Relaxed structures: V2RuFe

In V2RuFe, every V atom was replaced by Ti, Nb or Ta. Each began in the structure of V2RuFe, and the atoms and the lattice relaxed within its symmetry.

V2RuFe (P4/mmm), spin-polarized, relaxed in PBEsol (GPAW):
{"group": "P4/mmm", "cell": {"a": 2.931, "c": 5.788}, "sites": [["Fe", "1a", 0, 0, 0], ["Ru", "1b", 0, 0, 0.5], ["V", "2h", 0.5, 0.5, 0.236]]}

V2RuFe (P4/mmm), spin-polarized, relaxed in PBE (VASP):
{"group": "P4/mmm", "cell": {"a": 2.957, "c": 5.862}, "sites": [["Fe", "1a", 0, 0, 0], ["Ru", "1b", 0, 0, 0.5], ["V", "2h", 0.5, 0.5, 0.2364]]}

Ti2RuFe (P4/mmm), relaxed in PBE (VASP):
{"group": "P4/mmm", "cell": {"a": 3.023, "c": 6.032}, "sites": [["Fe", "1a", 0, 0, 0], ["Ru", "1b", 0, 0, 0.5], ["Ti", "2h", 0.5, 0.5, 0.2427]]}

Nb2RuFe (P4/mmm), spin-polarized, relaxed in PBE (VASP):
{"group": "P4/mmm", "cell": {"a": 3.109, "c": 6.32}, "sites": [["Fe", "1a", 0, 0, 0], ["Nb", "2h", 0.5, 0.5, 0.2393], ["Ru", "1b", 0, 0, 0.5]]}

Ta2RuFe (P4/mmm), spin-polarized, relaxed in PBE (VASP):
{"group": "P4/mmm", "cell": {"a": 3.101, "c": 6.343}, "sites": [["Fe", "1a", 0, 0, 0], ["Ru", "1b", 0, 0, 0.5], ["Ta", "2h", 0.5, 0.5, 0.2384]]}

Ta2RuFe (P4/mmm), held on the lattice of V2RuFe, spin-polarized, relaxed in PBEsol (GPAW):
{"group": "P4/mmm", "cell": {"a": 2.931, "c": 5.788}, "sites": [["Fe", "1a", 0, 0, 0], ["Ru", "1b", 0, 0, 0.5], ["Ta", "2h", 0.5, 0.5, 0.2375]]}

Ta2RuFe (P4/mmm), held on the lattice of V2RuFe, spin-polarized, relaxed in PBE (VASP):
{"group": "P4/mmm", "cell": {"a": 2.958, "c": 5.861}, "sites": [["Fe", "1a", 0, 0, 0], ["Ru", "1b", 0, 0, 0.5], ["Ta", "2h", 0.5, 0.5, 0.2371]]}
